Relaxed structures: Ca2GeP2

In Ca2GeP2, a fraction x of the Ge atoms was replaced by Sn. Every composition used one cell of 10 atoms with 2 of these sites, and the atoms and the lattice relaxed.

Ca2GeP2 (Cmc21), relaxed in mBEEF (VASP):
{"group": "Cmc2_1", "cell": {"a": 3.821, "b": 19.159, "c": 6.262}, "sites": [["Ca", "4a", 0, 0.0355, 0.9978], ["Ca", "4a", 0, 0.1957, 0.7042], ["Ge", "4a", 0, 0.3886, 0.8087], ["P", "4a", 0, 0.1863, 0.2201], ["P", "4a", 0, 0.4191, 0.172]]}

Ca2GeP2 (Cmc21), relaxed in HSEsol (our DFT code):
{"group": "Cmc2_1", "cell": {"a": 3.767, "b": 18.914, "c": 6.14}, "sites": [["Ca", "4a", 0, 0.035, 0.9995], ["Ca", "4a", 0, 0.1949, 0.7039], ["Ge", "4a", 0, 0.3878, 0.8055], ["P", "4a", 0, 0.1874, 0.2182], ["P", "4a", 0, 0.4192, 0.1756]]}

Ca4SnGeP4 (Cm), relaxed in PBEsol (our DFT code):
{"group": "Cm", "cell": {"a": 19.065, "b": 3.845, "c": 6.21, "beta": 90.54}, "sites": [["Ca", "2a", 0.0247, 0, 0.0137], ["Ca", "2a", 0.1953, 0, 0.2856], ["Ca", "2a", 0.3072, 0.5, 0.7996], ["Ca", "2a", 0.464, 0.5, 0.5049], ["Ge", "2a", 0.3878, 0, 0.1959], ["P", "2a", 0.0806, 0.5, 0.3026], ["P", "2a", 0.197, 0, 0.7785], ["P", "2a", 0.3138, 0.5, 0.2864], ["P", "2a", 0.4184, 0, 0.8236], ["Sn", "2a", 0.1113, 0.5, 0.7035]]}

Ca4SnGeP4 (Cm), relaxed in HSEsol (our DFT code):
{"group": "Cm", "cell": {"a": 19.267, "b": 3.816, "c": 6.217, "beta": 90.58}, "sites": [["Ca", "2a", 0.0239, 0, 0.017], ["Ca", "2a", 0.1947, 0, 0.2819], ["Ca", "2a", 0.3074, 0.5, 0.7956], ["Ca", "2a", 0.4645, 0.5, 0.5077], ["Ge", "2a", 0.3869, 0, 0.1967], ["P", "2a", 0.0808, 0.5, 0.3082], ["P", "2a", 0.1974, 0, 0.7723], ["P", "2a", 0.3137, 0.5, 0.2817], ["P", "2a", 0.418, 0, 0.8276], ["Sn", "2a", 0.1127, 0.5, 0.7058]]}

Ca2SnP2 (Cmc21), relaxed in PBEsol (our DFT code):
{"group": "Cmc2_1", "cell": {"a": 3.873, "b": 19.467, "c": 6.271}, "sites": [["Ca", "4a", 0, 0.0233, 0.979], ["Ca", "4a", 0, 0.1916, 0.7185], ["P", "4a", 0, 0.198, 0.2252], ["P", "4a", 0, 0.4197, 0.1908], ["Sn", "4a", 0, 0.386, 0.7893]]}

Ca2SnP2 (Cmc21), relaxed in mBEEF (VASP):
{"group": "Cmc2_1", "cell": {"a": 3.905, "b": 19.855, "c": 6.423}, "sites": [["Ca", "4a", 0, 0.0231, 0.9775], ["Ca", "4a", 0, 0.1908, 0.717], ["P", "4a", 0, 0.197, 0.2335], ["P", "4a", 0, 0.4199, 0.1829], ["Sn", "4a", 0, 0.3851, 0.7919]]}
